Relaxed structures: Ba2CaOsO6

Films of Ba2CaOsO6 with (110) faces were cut to different thicknesses. Each has the bulk's composition, and bare surfaces. The in-plane lattice was held at the bulk's, and all atoms relaxed.

The (110) surface of Ba2CaOsO6 (Fm-3m), 6.0 Å film, spin-polarized, relaxed in PBE (Quantum ESPRESSO):
20
Lattice="5.9677 0 0 0 8.4396 0 0 0 18.7316" pbc="T T F"
O 1.526 4.22 6.831
O 4.441 4.22 6.831
Ca 2.984 0 7.802
O 2.984 2.217 7.94
Os 2.984 4.22 7.909
O 2.984 6.223 7.94
Ba 0 2.305 8.102
Ba 0 6.135 8.102
O 1.316 0 9.22
O 4.651 0 9.22
O 1.667 4.22 9.512
O 4.3 4.22 9.512
Ba 2.984 1.915 10.63
Ba 2.984 6.524 10.63
Os 0 0 10.822
O 0 2.003 10.792
O 0 6.437 10.792
Ca 0 4.22 10.93
O 1.457 0 11.901
O 4.51 0 11.901

The (110) surface of Ba2CaOsO6 (Fm-3m), 9.0 Å film, spin-polarized, relaxed in PBE (Quantum ESPRESSO):
30
Lattice="5.9677 0 0 0 8.4396 0 0 0 21.7159" pbc="T T F"
O 1.526 4.22 6.669
O 4.442 4.22 6.669
Os 2.984 4.22 7.733
O 2.984 2.237 7.83
O 2.984 6.202 7.83
Ca 2.984 0 8.014
Ba 0 2.321 8.064
Ba 0 6.119 8.064
O 1.643 4.22 9.274
O 4.325 4.22 9.274
O 1.34 0 9.408
O 4.628 0 9.408
Os 0 0 10.858
O 0 1.968 10.858
Ba 2.984 2.213 10.858
Ca 0 4.22 10.858
Ba 2.984 6.226 10.858
O 0 6.472 10.858
O 1.34 0 12.308
O 4.628 0 12.308
O 1.643 4.22 12.442
O 4.325 4.22 12.442
Ca 2.984 0 13.702
Ba 0 2.321 13.652
Ba 0 6.119 13.652
O 2.984 2.237 13.886
O 2.984 6.202 13.886
Os 2.984 4.22 13.983
O 1.526 4.22 15.047
O 4.442 4.22 15.047

The (110) surface of Ba2CaOsO6 (Fm-3m), 11.9 Å film, spin-polarized, relaxed in PBE (Quantum ESPRESSO):
40
Lattice="5.9677 0 0 0 8.4396 0 0 0 24.7003" pbc="T T F"
O 1.535 4.22 6.72
O 4.433 4.22 6.72
Os 2.984 4.22 7.798
Ca 2.984 0 7.929
O 2.984 2.25 7.87
O 2.984 6.189 7.87
Ba 0 2.327 8.09
Ba 0 6.113 8.09
O 1.332 0 9.295
O 4.636 0 9.295
O 1.648 4.22 9.331
O 4.319 4.22 9.331
Os 0 0 10.761
O 0 1.956 10.781
O 0 6.484 10.781
Ba 2.984 2.164 10.854
Ba 2.984 6.276 10.854
Ca 0 4.22 10.986
O 1.385 0 12.125
O 4.582 0 12.125
O 1.599 4.22 12.576
O 4.369 4.22 12.576
Ca 2.984 0 13.714
Ba 0 2.056 13.846
Ba 0 6.384 13.846
O 2.984 2.264 13.919
Os 2.984 4.22 13.939
O 2.984 6.176 13.919
O 1.335 0 15.37
O 4.632 0 15.37
O 1.652 4.22 15.406
O 4.316 4.22 15.406
Ba 2.984 1.893 16.611
Ba 2.984 6.547 16.611
O 0 1.97 16.83
Ca 0 4.22 16.771
O 0 6.47 16.83
Os 0 0 16.903
O 1.449 0 17.98
O 4.519 0 17.98
